Relaxed structures: Ti2VSn

Films of Ti2VSn with (110) faces were cut to different thicknesses. Each has the bulk's composition, and bare surfaces. Indices refer to the conventional cell of the ordered crystal (P4/mmm). The in-plane lattice was held at the bulk's, and all atoms relaxed.

The (110) surface of Ti2VSn (P4/mmm), 4.7 Å film, spin-polarized, relaxed in PBEsol:
8
Lattice="6.0609 0 0 0 4.662 0 0 0 15.331" pbc="T T F"
Sn 3.03 0 6.028
V 0 0 6.696
Ti 1.523 2.331 6.71
Ti 4.538 2.331 6.71
Ti 1.523 0 8.621
Ti 4.538 0 8.621
V 0 2.331 8.635
Sn 3.03 2.331 9.303

The (110) surface of Ti2VSn (P4/mmm), 7.0 Å film, relaxed in PBEsol:
12
Lattice="6.0609 0 0 0 4.662 0 0 0 17.6619" pbc="T T F"
Sn 3.03 0 6.137
Ti 1.397 2.331 6.579
Ti 4.664 2.331 6.579
V 0 0 6.691
Ti 1.402 0 8.831
Ti 4.659 0 8.831
V 0 2.331 8.831
Sn 3.03 2.331 8.831
V 0 0 10.971
Ti 1.397 2.331 11.083
Ti 4.664 2.331 11.083
Sn 3.03 0 11.525

The (110) surface of Ti2VSn (P4/mmm), 9.3 Å film, relaxed in PBEsol:
16
Lattice="6.0609 0 0 0 4.662 0 0 0 19.9929" pbc="T T F"
Sn 3.03 0 6.141
Ti 1.389 2.331 6.582
Ti 4.672 2.331 6.582
V 0 0 6.687
Ti 1.381 0 8.793
Ti 4.68 0 8.793
Sn 3.03 2.331 8.849
V 0 2.331 8.859
V 0 0 11.134
Sn 3.03 0 11.144
Ti 1.381 2.331 11.2
Ti 4.68 2.331 11.2
V 0 2.331 13.305
Ti 1.389 0 13.411
Ti 4.672 0 13.411
Sn 3.03 2.331 13.852

The (110) surface of Ti2VSn (P4/mmm), 11.7 Å film, relaxed in PBEsol:
20
Lattice="6.0609 0 0 0 4.662 0 0 0 22.3239" pbc="T T F"
Sn 3.03 0 6.145
Ti 1.38 2.331 6.582
Ti 4.681 2.331 6.582
V 0 0 6.679
Ti 1.379 0 8.806
Ti 4.682 0 8.806
Sn 3.03 2.331 8.841
V 0 2.331 8.853
V 0 0 11.162
Sn 3.03 0 11.162
Ti 1.348 2.331 11.162
Ti 4.713 2.331 11.162
Ti 1.379 0 13.518
Ti 4.682 0 13.518
V 0 2.331 13.471
Sn 3.03 2.331 13.483
V 0 0 15.645
Ti 1.38 2.331 15.742
Ti 4.681 2.331 15.742
Sn 3.03 0 16.179
